Relaxed structures: TiSnSe2Te2

One point defect at a time was put into TiSnSe2Te2: Sn-on-Ti antisite; Se vacancy (next to 2 Sn and 1 Ti). The perfect cell has 24 atoms. Its lattice was held, and the atoms relaxed.

TiSnSe2Te2 (Pm), relaxed in r2SCAN+D3(BJ) (VASP):
{"group": "Pm", "cell": {"a": 6.403, "b": 3.752, "c": 6.88, "beta": 91.11}, "sites": [["Se", "1a", 0.7531, 0, 0.7], ["Se", "1b", 0.241, 0.5, 0.845], ["Sn", "1b", 0.9768, 0.5, 0.5083], ["Te", "1a", 0.2631, 0, 0.323], ["Te", "1b", 0.7423, 0.5, 0.1457], ["Ti", "1a", 0.0238, 0, 0.978]]}

TiSnSe2Te2 (Pm), relaxed in rev-vdW-DF2 (VASP):
{"group": "Pm", "cell": {"a": 6.181, "b": 3.749, "c": 7.027, "beta": 91.45}, "sites": [["Se", "1a", 0.7374, 0, 0.7039], ["Se", "1b", 0.2512, 0.5, 0.8502], ["Sn", "1b", 0.981, 0.5, 0.516], ["Te", "1a", 0.2734, 0, 0.3083], ["Te", "1b", 0.7403, 0.5, 0.1483], ["Ti", "1a", 0.0167, 0, 0.9733]]}

A neutral Sn-on-Ti antisite in TiSnSe2Te2 (Pm), 24-atom cell, relaxed in r2SCAN+D3(BJ) (VASP):
24
Lattice="-6.7943 0 -6.3597 6.9645 0 -6.4444 0.0851 -7.5043 -6.402" pbc="T T T"
Te 1.216 -5.679 -14.435
Sn -3.229 -5.618 -12.989
Sn 3.702 -5.623 -12.92
Sn 0.19 0 -12.736
Ti -0.033 -3.863 -12.629
Se 5.929 -5.529 -11.28
Se -0.961 -5.668 -11.227
Se -0.95 -1.975 -11.237
Te -4.531 -3.771 -11.106
Te 2.348 -3.733 -11.149
Te 1.114 -5.437 -8.136
Te -5.766 -2.067 -8.093
Se -1.976 -3.75 -7.99
Se 4.903 -3.754 -8.032
Te 1.131 -1.825 -8.033
Se -1.966 0 -7.964
Se 4.816 0 -8.032
Sn -3.314 -1.886 -6.587
Sn 3.617 -1.882 -6.518
Ti -0.118 -3.641 -6.227
Ti -0.046 0 -6.227
Se -1.046 -1.836 -4.825
Te 2.278 0 -4.687
Te -4.415 0 -4.61

A neutral Sn-on-Ti antisite in TiSnSe2Te2 (Pm), 24-atom cell, relaxed in rev-vdW-DF2 (VASP):
24
Lattice="-6.923 0 -6.1214 7.1309 0 -6.2397 0.1039 -7.4983 -6.1805" pbc="T T T"
Te 1.282 -5.685 -13.963
Sn -3.234 -5.619 -12.56
Sn 3.856 -5.616 -12.476
Sn 0.252 0 -12.252
Ti -0.043 -3.874 -12.211
Se -0.938 -5.681 -10.769
Se 6.094 -5.467 -10.808
Te -4.685 -3.781 -10.661
Te 2.342 -3.717 -10.72
Se -0.933 -2.031 -10.749
Te 1.157 -5.39 -7.911
Se 5.07 -3.736 -7.869
Te -5.87 -2.108 -7.852
Se -1.957 -3.762 -7.81
Te 1.178 -1.813 -7.782
Se -1.946 0 -7.792
Se 4.982 0 -7.846
Sn -3.338 -1.879 -6.379
Sn 3.752 -1.882 -6.295
Ti -0.146 -3.624 -6.03
Ti -0.071 0 -6.03
Se -1.042 -1.817 -4.589
Te 2.251 0 -4.482
Te -4.477 0 -4.301

A neutral Se vacancy (next to 2 Sn and 1 Ti) in TiSnSe2Te2 (Pm), 24-atom cell, relaxed in r2SCAN+D3(BJ) (VASP):
23
Lattice="-6.7943 0 -6.3597 6.9645 0 -6.4444 0.0851 -7.5043 -6.402" pbc="T T T"
Te 1.031 -5.664 -14.535
Sn 3.686 -5.83 -13.215
Sn -3.18 -5.536 -12.776
Ti -0.049 -3.737 -12.686
Ti 0.456 0 -12.414
Se 5.92 -5.709 -11.413
Se -0.96 -1.796 -11.371
Te 2.418 -4.086 -11.258
Se -0.906 -5.597 -11.239
Te -4.461 -3.419 -11.216
Se 4.925 -3.761 -8.072
Te 0.946 -1.84 -8.133
Se -1.954 -3.744 -8.029
Te 1.114 -5.661 -7.947
Te -5.765 -1.844 -7.905
Se -2.122 0 -7.796
Sn 3.601 -1.674 -6.813
Sn -3.265 -1.968 -6.374
Ti -0.134 -3.768 -6.284
Ti -0.006 0 -6.293
Se -0.991 -1.908 -4.837
Te 2.078 0 -4.573
Te -4.438 0 -4.384

A neutral Se vacancy (next to 2 Sn and 1 Ti) in TiSnSe2Te2 (Pm), 24-atom cell, relaxed in rev-vdW-DF2 (VASP):
23
Lattice="-6.923 0 -6.1214 7.1309 0 -6.2397 0.1039 -7.4983 -6.1805" pbc="T T T"
Te 1.14 -5.641 -14.049
Sn 3.906 -5.832 -12.766
Sn -3.212 -5.525 -12.359
Ti -0.046 -3.745 -12.249
Ti 0.456 0 -11.959
Se 6.133 -5.671 -10.9
Se -0.896 -5.606 -10.806
Te 2.425 -4.134 -10.823
Te -4.602 -3.364 -10.764
Se -0.894 -1.828 -10.841
Se 5.09 -3.747 -7.897
Te 1.036 -1.857 -7.868
Se -1.937 -3.751 -7.838
Te 1.112 -5.658 -7.716
Te -5.915 -1.84 -7.656
Se -2.118 0 -7.657
Sn 3.802 -1.666 -6.586
Sn -3.316 -1.974 -6.179
Ti -0.049 0 -6.152
Ti -0.15 -3.753 -6.069
Se -1 -1.892 -4.626
Te 2.062 0 -4.363
Te -4.57 0 -4.172
